Computed properties of TaMoB4 (P-6m2)

This crystal was derived from WMoB4 (P-6m2; itself made from WB2 by substitution) by replacing W by Ta.

The geometry is from PBE (VASP, 520 eV cutoff) under symmetry constraints. Values from the machine-learned potential PET-OMat-S and PBEsol (GPAW) follow a separate relaxation.

Computing times, on virtual CPUs of a shared server
Method | k-points | One run
PBE (VASP) | 13×13×3 | not given
PBEsol (GPAW) | 13×13×3 | 2.2 min on 2 CPUs
TPSS (VASP) | 13×13×3 | not given
PET-OMat-S | n/a | under 1 s on 1 CPU
One run is the wall time to compute the 12-atom cell from scratch, at fixed geometry with those k-points, plus any analysis of its bands, orbitals and charges, which differs between methods.

The density of states is a broadened average over interpolated bands, and can be 20% or more from the value at the Fermi level itself.

The crystal is hexagonal, P-6m2 (No. 187), with a = 3.036 Å, c = 14.307 Å. Its sites are B 2i (2/3, 1/3, 0.2651), 2g (0, 0, 0.2237), 1c (1/3, 2/3, 0), 1a (0, 0, 0), 1f (2/3, 1/3, 1/2), 1d (1/3, 2/3, 1/2); Mo 2i (2/3, 1/3, 0.1102); Ta 2g (0, 0, 0.3822).

Property | PBE | PET-OMat-S | PBEsol
Formation energy (eV/atom) | −0.543 | −0.514 | −0.588
Volume per atom (Å³) | 9.52 | 9.51 | 9.33
Bulk modulus (GPa) | n/a | 287 | n/a
Density of states within 0.4 eV of E_F (states/eV per atom) | 0.25 | n/a | 0.25

It has no band gap in PBE, and the states at the Fermi level are mainly Mo d and Ta d.

At 0 K, PET-OMat-S finds no imaginary vibration in a supercell of 48 atoms.